Relaxed structures: ZrTa3C4

The amount of W in ZrTa3C4 was varied, by putting it in place of one Ta atom (site 1 of 2) in cells of 32 and 16 atoms. In each cell the atoms and the lattice relaxed.

W substituting for Ta (site 1 of 2) in ZrTa3C4 (C2/m), 8.33% W, relaxed in r2SCAN (VASP):
{"group": "P-1", "cell": {"a": 7.139, "b": 7.139, "c": 8.444, "alpha": 65.07, "beta": 75.26, "gamma": 72.53}, "sites": [["C", "2i", 0.0316, 0.2273, 0.3375], ["C", "2i", 0.0886, 0.6578, 0.0289], ["C", "2i", 0.1624, 0.0918, 0.7218], ["C", "2i", 0.218, 0.5227, 0.4125], ["C", "2i", 0.2822, 0.9787, 0.0871], ["C", "2i", 0.3387, 0.4085, 0.7786], ["C", "2i", 0.4109, 0.8418, 0.4719], ["C", "2i", 0.4682, 0.272, 0.1639], ["Ta", "1h", 0.5, 0.5, 0.5], ["Ta", "2i", 0.0611, 0.4343, 0.6905], ["Ta", "2i", 0.1868, 0.3124, 0.0597], ["Ta", "2i", 0.2471, 0.7498, 0.7514], ["Ta", "2i", 0.3118, 0.1858, 0.4376], ["Ta", "2i", 0.4351, 0.0652, 0.8118], ["W", "1a", 0, 0, 0], ["Zr", "2i", 0.1241, 0.8755, 0.3731], ["Zr", "2i", 0.3737, 0.6276, 0.1233]]}

W substituting for Ta (site 1 of 2) in ZrTa3C4 (C2/m), 8.33% W, relaxed in PBEsol (VASP):
{"group": "P-1", "cell": {"a": 7.094, "b": 7.094, "c": 8.392, "alpha": 75.27, "beta": 65.06, "gamma": 72.53}, "sites": [["C", "2i", 0.0217, 0.7189, 0.9128], ["C", "2i", 0.0916, 0.1616, 0.7226], ["C", "2i", 0.158, 0.5895, 0.5285], ["C", "2i", 0.2271, 0.0316, 0.3377], ["C", "2i", 0.2725, 0.4678, 0.1634], ["C", "2i", 0.3412, 0.9114, 0.9711], ["C", "2i", 0.4083, 0.339, 0.7789], ["C", "2i", 0.4768, 0.7823, 0.5877], ["Ta", "1h", 0.5, 0.5, 0.5], ["Ta", "2i", 0.065, 0.437, 0.8117], ["Ta", "2i", 0.1855, 0.3114, 0.4386], ["Ta", "2i", 0.2502, 0.7516, 0.2491], ["Ta", "2i", 0.3138, 0.1874, 0.0603], ["Ta", "2i", 0.4346, 0.0614, 0.6899], ["W", "1a", 0, 0, 0], ["Zr", "2i", 0.1246, 0.8759, 0.6264], ["Zr", "2i", 0.3731, 0.626, 0.876]]}

W substituting for Ta (site 1 of 2) in ZrTa3C4 (C2/m), 16.7% W, relaxed in r2SCAN (VASP):
16
Lattice="5.286 1.5913 0.0016 -0.0016 6.3705 0.0013 -0.9648 3.1866 5.4403" pbc="T T T"
W 0 0 0
Ta -0.001 3.185 0.001
C 3.837 3.18 0.634
C 3.836 6.375 0.637
Ta 2.416 1.587 1.347
Ta 2.406 4.785 1.353
C 1.015 3.187 2.007
C 1.015 6.369 2.004
Zr -0.482 1.593 2.72
Zr -0.483 4.779 2.721
C 3.304 4.78 3.44
C 3.305 7.961 3.436
Ta 1.905 3.191 4.095
Ta 1.913 6.364 4.09
C 0.483 4.774 4.807
C 0.483 7.969 4.81

W substituting for Ta (site 1 of 2) in ZrTa3C4 (C2/m), 16.7% W, relaxed in PBEsol (VASP):
16
Lattice="5.2532 1.5821 0.0015 -0.0011 6.3322 0.0012 -0.9586 3.1673 5.4046" pbc="T T T"
W 0 0 0
Ta -0.001 3.166 0.001
C 3.816 3.158 0.631
C 3.817 6.339 0.634
Ta 2.4 4.753 1.348
Ta 2.403 7.912 1.344
C 1.008 3.168 1.997
C 1.004 6.331 1.988
Zr -0.479 1.584 2.702
Zr -0.48 4.75 2.703
C 3.289 4.751 3.42
C 3.286 7.914 3.411
Ta 1.891 3.17 4.063
Ta 1.894 6.328 4.059
C 0.476 4.742 4.773
C 0.478 7.924 4.776
